Relaxed structures: Al2CS

In Al2CS, every S atom was replaced by O or Te. Each began in the structure of Al2CS, and the atoms and the lattice relaxed within its symmetry.

Al2CS (P-4m2), relaxed in mBEEF (VASP):
{"group": "P-4m2", "cell": {"a": 3.435, "c": 5.11}, "sites": [["Al", "2g", 0, 0.5, 0.1885], ["C", "1a", 0, 0, 0], ["S", "1c", 0.5, 0.5, 0.5]]}

Al2CO (P-4m2), relaxed in mBEEF (VASP):
{"group": "P-4m2", "cell": {"a": 3.261, "c": 4.143}, "sites": [["Al", "2g", 0, 0.5, 0.2384], ["C", "1a", 0, 0, 0], ["O", "1c", 0.5, 0.5, 0.5]]}

Al2CTe (P-4m2), relaxed in PBEsol (Quantum ESPRESSO):
{"group": "P-4m2", "cell": {"a": 3.624, "c": 5.673}, "sites": [["Al", "2g", 0, 0.5, 0.1575], ["C", "1a", 0, 0, 0], ["Te", "1c", 0.5, 0.5, 0.5]]}

Al2CTe (P-4m2), relaxed in mBEEF (VASP):
{"group": "P-4m2", "cell": {"a": 3.633, "c": 5.632}, "sites": [["Al", "2g", 0, 0.5, 0.16], ["C", "1a", 0, 0, 0], ["Te", "1c", 0.5, 0.5, 0.5]]}
